Relaxed structures: Ga2PAs

In Ga2PAs, one As atom in 6 (site 1 of 3) was replaced by Si, S or Ge. All runs used one cell of 24 atoms, in which the atoms and the lattice relaxed.

Si substituting for As (site 1 of 3) in Ga2PAs (Pm), 1 in 6, relaxed in r2SCAN:
24
Lattice="6.8358 3.8897 0.0181 -6.8358 3.8897 -0.0181 0.0255 3.8897 9.6558" pbc="T T T"
Ga -3.349 1.945 0.003
Ga -3.356 5.835 0.059
As 1.129 1.945 0.774
P -2.25 3.886 0.842
As 1.145 5.835 0.78
P 4.586 3.893 0.86
Ga 1.09 1.945 3.21
Ga -2.21 3.897 3.21
Ga 1.08 5.835 3.204
Ga -2.21 7.772 3.21
As 2.298 3.896 4.04
P -1.117 5.835 4.034
P 5.711 5.835 4.044
As 2.298 7.773 4.04
Ga -1.139 5.835 6.403
Ga -1.087 9.724 6.4
Ga -4.596 7.719 6.459
Ga 2.24 7.84 6.477
P -0.007 3.899 7.21
P -0.007 7.77 7.21
Si -3.353 5.835 7.29
As 3.45 5.835 7.284
Ga -0.032 7.789 9.586
Ga 6.804 7.77 9.604

Si substituting for As (site 1 of 3) in Ga2PAs (Pm), 1 in 6, relaxed in PBEsol:
24
Lattice="6.8236 3.8797 0.0179 -6.8236 3.8797 -0.0179 0.0252 3.8797 9.6367" pbc="T T T"
Ga -3.339 1.94 0.006
Ga -3.348 5.819 0.059
As 1.127 1.94 0.769
P -2.245 3.876 0.842
As 1.146 5.819 0.774
P 4.579 3.884 0.86
Ga 1.087 1.94 3.203
Ga -2.204 3.887 3.204
Ga 1.075 5.819 3.195
Ga -2.204 7.752 3.204
As 2.296 3.887 4.035
P -1.115 5.819 4.027
P 5.701 5.819 4.036
As 2.296 7.752 4.035
Ga -1.137 5.819 6.388
Ga -1.087 9.699 6.386
Ga -4.59 7.696 6.451
Ga 2.234 7.823 6.469
P -0.01 3.89 7.194
P -0.01 7.749 7.194
Si -3.345 5.819 7.278
As 3.441 5.819 7.269
Ga 6.788 7.75 9.58
Ga -0.036 7.769 9.562

S substituting for As (site 1 of 3) in Ga2PAs (Pm), 1 in 6, relaxed in r2SCAN:
24
Lattice="6.8372 3.9295 -0.0105 -6.8372 3.9295 0.0105 -0.0148 3.9295 9.6064" pbc="T T T"
Ga -3.375 5.894 0.092
Ga 3.462 5.894 0.065
As 1.12 1.965 0.774
P -2.259 3.926 0.806
P 4.578 3.933 0.795
As 1.124 5.894 0.758
Ga 1.073 1.965 3.213
Ga -2.234 3.922 3.191
Ga 1.091 5.894 3.23
Ga -2.234 7.867 3.191
As 2.286 3.915 4.016
P -1.153 5.894 3.988
P 5.689 5.894 3.983
As 2.286 7.873 4.016
Ga -1.064 5.894 6.342
Ga 5.72 5.894 6.345
Ga 2.209 3.951 6.448
Ga 2.209 7.838 6.448
P -0.038 3.922 7.176
As 3.44 5.894 7.249
P -0.038 7.867 7.176
S -3.403 5.894 7.25
Ga -0.07 7.855 9.544
Ga 6.768 7.863 9.534

S substituting for As (site 1 of 3) in Ga2PAs (Pm), 1 in 6, relaxed in PBEsol:
24
Lattice="6.8236 3.9226 -0.0076 -6.8236 3.9226 0.0076 -0.0107 3.9226 9.587" pbc="T T T"
Ga -3.367 5.884 0.097
Ga 3.457 5.884 0.062
As 1.115 1.961 0.77
P -2.254 3.919 0.803
P 4.569 3.926 0.796
As 1.121 5.884 0.761
Ga 1.068 1.961 3.205
Ga -2.226 3.914 3.181
Ga 1.091 5.884 3.229
Ga -2.226 7.854 3.181
As 2.285 3.906 4.007
P -1.152 5.884 3.976
P 5.676 5.884 3.977
As 2.285 7.862 4.007
Ga -1.062 5.884 6.328
Ga 5.711 5.884 6.332
Ga 2.211 3.939 6.438
Ga 2.211 7.829 6.438
P -0.037 3.913 7.161
S -3.389 5.884 7.231
As 3.438 5.884 7.241
P -0.037 7.855 7.161
Ga -0.067 7.843 9.524
Ga 6.757 7.848 9.517

Ge substituting for As (site 1 of 3) in Ga2PAs (Pm), 1 in 6, relaxed in r2SCAN:
24
Lattice="6.8453 3.8941 0.0187 -6.8453 3.8941 -0.0187 0.0264 3.8941 9.6703" pbc="T T T"
Ga -3.354 1.947 0.037
Ga -3.364 5.841 0.064
As 1.129 1.947 0.776
P -2.251 3.895 0.849
As 1.141 5.841 0.778
P 4.595 3.894 0.868
Ga 1.091 1.947 3.217
Ga -2.212 3.903 3.219
Ga 1.081 5.841 3.201
Ga -2.212 7.78 3.219
As 2.299 3.902 4.037
P -1.114 5.841 4.037
P 5.719 5.841 4.049
As 2.299 7.78 4.037
Ga -1.111 5.841 6.401
Ga -1.089 9.735 6.405
Ga -4.614 7.748 6.454
Ga 2.231 7.828 6.472
P -0.008 3.901 7.223
P -0.008 7.782 7.223
Ge -3.352 5.841 7.307
As 3.457 5.841 7.298
Ga -0.031 7.795 9.602
Ga 6.814 7.782 9.621

Ge substituting for As (site 1 of 3) in Ga2PAs (Pm), 1 in 6, relaxed in PBEsol:
24
Lattice="6.8358 3.8829 0.0199 -6.8358 3.8829 -0.0199 0.0282 3.8829 9.6529" pbc="T T T"
Ga -3.345 1.941 0.041
Ga -3.357 5.824 0.064
As 1.128 1.941 0.772
P -2.245 3.884 0.85
As 1.142 5.824 0.773
P 4.591 3.882 0.87
Ga 1.089 1.941 3.21
Ga -2.206 3.892 3.214
Ga 1.076 5.824 3.192
Ga -2.206 7.757 3.214
As 2.299 3.892 4.031
P -1.112 5.824 4.031
P 5.712 5.824 4.044
As 2.299 7.756 4.031
Ga -1.109 5.824 6.388
Ga -4.609 7.723 6.444
Ga -1.088 9.707 6.392
Ga 2.227 7.808 6.464
P -0.01 3.89 7.208
P -0.01 7.758 7.208
Ge -3.343 5.824 7.296
As 3.452 5.824 7.286
Ga -0.032 7.773 9.58
Ga 6.804 7.759 9.6
